Relaxed structures: Sc4Ir7Si6

In Sc4Ir7Si6, one Sc atom in 8 was replaced by Mg, Zr or Hf. All runs used one cell of 34 atoms, in which the atoms and the lattice relaxed.

Sc4Ir7Si6 (Im-3m), relaxed in PBEsol:
{"group": "Im-3m", "cell": {"a": 7.982}, "sites": [["Ir", "2a", 0, 0, 0], ["Ir", "12d", 0, 0.25, 0.5], ["Sc", "8c", 0.25, 0.25, 0.25], ["Si", "12e", 0, 0, 0.3159]]}

Mg substituting for Sc in Sc4Ir7Si6 (Im-3m), 1 in 8, relaxed in r2SCAN:
{"group": "R-3m", "cell": {"a": 11.305, "c": 13.958}, "sites": [["Ir", "6c", 0, 0, 0.246], ["Ir", "18f", 0, 0.2508, 0], ["Ir", "18g", 0, 0.249, 0.5], ["Mg", "3b", 0, 0, 0.5], ["Sc", "3a", 0, 0, 0], ["Sc", "9d", 0, 0.5, 0.5], ["Sc", "9e", 0, 0.5, 0], ["Si", "18h", 0.105, 0.2099, 0.6445], ["Si", "18h", 0.1061, 0.2123, 0.1426]]}

Mg substituting for Sc in Sc4Ir7Si6 (Im-3m), 1 in 8, relaxed in PBEsol:
{"group": "R-3m", "cell": {"a": 11.249, "c": 13.889}, "sites": [["Ir", "6c", 0, 0, 0.2461], ["Ir", "18f", 0, 0.2508, 0], ["Ir", "18g", 0, 0.249, 0.5], ["Mg", "3b", 0, 0, 0.5], ["Sc", "3a", 0, 0, 0], ["Sc", "9d", 0, 0.5, 0.5], ["Sc", "9e", 0, 0.5, 0], ["Si", "18h", 0.1043, 0.2086, 0.6454], ["Si", "18h", 0.1054, 0.2109, 0.1433]]}

Zr substituting for Sc in Sc4Ir7Si6 (Im-3m), 1 in 8, relaxed in r2SCAN:
{"group": "R-3m", "cell": {"a": 11.365, "c": 13.88}, "sites": [["Ir", "6c", 0, 0, 0.2522], ["Ir", "18f", 0, 0.2499, 0], ["Ir", "18g", 0, 0.2498, 0.5], ["Sc", "3a", 0, 0, 0], ["Sc", "9d", 0, 0.5, 0.5], ["Sc", "9e", 0, 0.5, 0], ["Si", "18h", 0.1061, 0.2123, 0.1443], ["Si", "18h", 0.1069, 0.2137, 0.6444], ["Zr", "3b", 0, 0, 0.5]]}

Zr substituting for Sc in Sc4Ir7Si6 (Im-3m), 1 in 8, relaxed in PBEsol:
{"group": "R-3m", "cell": {"a": 11.307, "c": 13.806}, "sites": [["Ir", "6c", 0, 0, 0.2521], ["Ir", "18f", 0, 0.2499, 0], ["Ir", "18g", 0, 0.25, 0.5], ["Sc", "3a", 0, 0, 0], ["Sc", "9d", 0, 0.5, 0.5], ["Sc", "9e", 0, 0.5, 0], ["Si", "18h", 0.1053, 0.2107, 0.1451], ["Si", "18h", 0.1061, 0.2123, 0.6451], ["Zr", "3b", 0, 0, 0.5]]}

Hf substituting for Sc in Sc4Ir7Si6 (Im-3m), 1 in 8, relaxed in r2SCAN:
{"group": "R-3m", "cell": {"a": 11.355, "c": 13.881}, "sites": [["Hf", "3b", 0, 0, 0.5], ["Ir", "6c", 0, 0, 0.252], ["Ir", "18f", 0, 0.2501, 0], ["Ir", "18g", 0, 0.2492, 0.5], ["Sc", "3a", 0, 0, 0], ["Sc", "9d", 0, 0.5, 0.5], ["Sc", "9e", 0, 0.5, 0], ["Si", "18h", 0.1063, 0.2125, 0.1442], ["Si", "18h", 0.1065, 0.213, 0.6444]]}

Hf substituting for Sc in Sc4Ir7Si6 (Im-3m), 1 in 8, relaxed in PBEsol:
{"group": "R-3m", "cell": {"a": 11.299, "c": 13.809}, "sites": [["Hf", "3b", 0, 0, 0.5], ["Ir", "6c", 0, 0, 0.2518], ["Ir", "18f", 0, 0.2501, 0], ["Ir", "18g", 0, 0.2494, 0.5], ["Sc", "3a", 0, 0, 0], ["Sc", "9d", 0, 0.5, 0.5], ["Sc", "9e", 0, 0.5, 0], ["Si", "18h", 0.1054, 0.2109, 0.1449], ["Si", "18h", 0.1059, 0.2118, 0.6452]]}
